Crystal record: HfTiWPd (P4mm)

This crystal was derived from HfTiNbPd (P4mm) by replacing Nb by W.

Method
Structure relaxed by r2SCAN in our DFT code. Relaxed separately: PBEsol (our DFT code).

Computing times, on virtual CPUs of a shared AMD EPYC server
Method | k-points | One run
r2SCAN (our DFT code) | 11×11×6 | 48 s on 1 CPU
PBEsol (our DFT code) | 11×11×6 | 29 s on 1 CPU
MS2 (GPAW) | 11×11×6 | not given
HSE06 (our DFT code) | 9×9×5 | 37 s on 4 CPUs
HISS+SOC (our DFT code) | 9×9×5 | 1.8 min on 12 CPUs
RPA@r2SCAN (VASP) | n/a | not given
PBEsol+DMFT (w2dynamics) | 16×16×8 | not given
One run is the wall time to compute the 4-atom cell from scratch, at fixed geometry with those k-points, plus any analysis of its bands, orbitals and charges, which differs between methods. The RPA's time for a cell covers about twenty starts of its program, on the primitive cell and several k-meshes, which count as one run. DMFT's k-points and times are for primitive cells, which can have fewer atoms, and one run covers its bands and all the iterations of its loop.

The plasma energy is the unscreened one, from the bands' slopes on the Fermi surface, which was sampled on a fine grid of its own, and not on the k-mesh. It is not the plasmon's energy, which is shifted by transitions between bands. Among metals that have been measured, Drude fits to optical data mostly come within 10% of such values for simple and noble metals. They are up to about 40% lower for transition metals and their compounds, and lower still for strongly correlated ones. The mean over directions is a root mean square. Spin-orbit coupling can matter with Hf and W: in tests on metals with 5d elements, it lowered the plasma energy by 5% typically and 17% at most. The resistivity is only the part that phonons cause in a perfect, ordered crystal, by the Boltzmann equation with harmonic phonons and no thermal expansion. In tests, half of 74 compounds measured 1.1 to 2 times r2SCAN's value, or 1.2 to 2.1 times PBEsol's, in part from their defects. A quarter measured more, carbides often several times as much, and a few about a third less than was computed. Spin-orbit coupling is left out, and can matter with Hf or W: in tests with Ta, W, Re, Ir and Pt, leaving it out put the resistivity 4 to 36% low. The mean over directions is the inverse of the mean conductivity, and is near a polycrystal's value.

Structure
data_HfTiWPd
_symmetry_space_group_name_H-M 'P4mm'
_symmetry_Int_Tables_number 99
_cell_length_a 3.246
_cell_length_b 3.246
_cell_length_c 6.432
_cell_angle_alpha 90
_cell_angle_beta 90
_cell_angle_gamma 90
loop_
_atom_site_label
_atom_site_fract_x
_atom_site_fract_y
_atom_site_fract_z
Ti1 0 0 0.4911
W1 0.5 0.5 0.2674
Pd1 0.5 0.5 0.7464
Hf1 0 0 0.0078

Stability
At 0 K, r2SCAN finds no imaginary vibration in a supercell of 128 atoms. The RPA's numerical error is about 5 meV per atom in a crystal with a clear gap and 15 in one without, or at times three times that, so it doesn't resolve smaller differences. In RPA@r2SCAN (VASP), at the r2SCAN geometry, this crystal's formation energy from the elements is −0.314 eV/atom.

Properties
Property | Method and value
Formation energy (eV/atom) | r2SCAN gives −0.348, PBEsol gives −0.358
Volume per atom (Å³) | r2SCAN gives 16.94, PBEsol gives 16.57
Resistivity from phonons at 300 K (mean over directions), in μΩ cm | r2SCAN gives 18.0, PBEsol gives 18.1
Drude plasma energy (mean over directions), in eV | r2SCAN gives 4.72, PBEsol gives 4.65

It has no band gap in r2SCAN. It has none in HSE06 or HISS+SOC either. Dynamical mean-field theory (PBEsol+DMFT in w2dynamics; U = 5.1 eV and J = 0.7 eV on Pd d; U = 3.7 eV and J = 0.57 eV on Ti d) describes the paramagnet at 600 K. Such results depend on U and J. The paramagnet is a Fermi liquid. It has a mass enhancement of 1.1 and no large unscreened d moment.